Relaxed structures: CoSe2

In CoSe2, every Co atom was replaced by Fe or Ni. Each began in the structure of CoSe2, and the atoms and the lattice relaxed within its symmetry.

CoSe2 (C2/m), relaxed in GAM (VASP):
{"group": "C2/m", "cell": {"a": 18.185, "b": 3.64, "c": 4.992, "beta": 91.23}, "sites": [["Co", "2a", 0, 0, 0], ["Co", "4i", 0.1578, 0.5, 0.526], ["Se", "4i", 0.042, 0.5, 0.2908], ["Se", "4i", 0.1216, 0, 0.8005], ["Se", "4i", 0.2131, 0, 0.2915]]}

FeSe2 (C2/m), relaxed in r2SCAN (our DFT code):
{"group": "C2/m", "cell": {"a": 17.692, "b": 3.598, "c": 4.861, "beta": 96.62}, "sites": [["Fe", "2a", 0, 0, 0], ["Fe", "4i", 0.1603, 0.5, 0.5606], ["Se", "4i", 0.0413, 0.5, 0.303], ["Se", "4i", 0.1227, 0, 0.8343], ["Se", "4i", 0.2033, 0, 0.2996]]}

FeSe2 (C2/m), relaxed in PBEsol (our DFT code):
{"group": "C2/m", "cell": {"a": 17.451, "b": 3.561, "c": 4.816, "beta": 96.03}, "sites": [["Fe", "2a", 0, 0, 0], ["Fe", "4i", 0.1598, 0.5, 0.5542], ["Se", "4i", 0.0421, 0.5, 0.2954], ["Se", "4i", 0.1212, 0, 0.8221], ["Se", "4i", 0.2047, 0, 0.2998]]}

FeSe2 (C2/m), relaxed in GAM (VASP):
{"group": "C2/m", "cell": {"a": 17.946, "b": 3.66, "c": 4.939, "beta": 96.72}, "sites": [["Fe", "2a", 0, 0, 0], ["Fe", "4i", 0.16, 0.5, 0.5564], ["Se", "4i", 0.0413, 0.5, 0.2968], ["Se", "4i", 0.1229, 0, 0.8271], ["Se", "4i", 0.2042, 0, 0.3115]]}

FeSe2 (C2/m), relaxed in HSE06 (our DFT code):
{"group": "C2/m", "cell": {"a": 17.803, "b": 3.628, "c": 4.821, "beta": 97.44}, "sites": [["Fe", "2a", 0, 0, 0], ["Fe", "4i", 0.1617, 0.5, 0.5725], ["Se", "4i", 0.0396, 0.5, 0.3149], ["Se", "4i", 0.1247, 0, 0.8525], ["Se", "4i", 0.2012, 0, 0.3007]]}

NiSe2 (C2/m), relaxed in r2SCAN (our DFT code):
{"group": "C2/m", "cell": {"a": 18.295, "b": 3.581, "c": 4.922, "beta": 90.04}, "sites": [["Ni", "2a", 0, 0, 0], ["Ni", "4i", 0.161, 0.5, 0.4757], ["Se", "4i", 0.0413, 0.5, 0.704], ["Se", "4i", 0.1216, 0, 0.1899], ["Se", "4i", 0.2138, 0, 0.7321]]}

NiSe2 (C2/m), relaxed in PBEsol (our DFT code):
{"group": "C2/m", "cell": {"a": 18.072, "b": 3.572, "c": 4.804, "beta": 90.1}, "sites": [["Ni", "2a", 0, 0, 0], ["Ni", "4i", 0.1606, 0.5, 0.4838], ["Se", "4i", 0.0427, 0.5, 0.71], ["Se", "4i", 0.1212, 0, 0.1973], ["Se", "4i", 0.2154, 0, 0.7417]]}
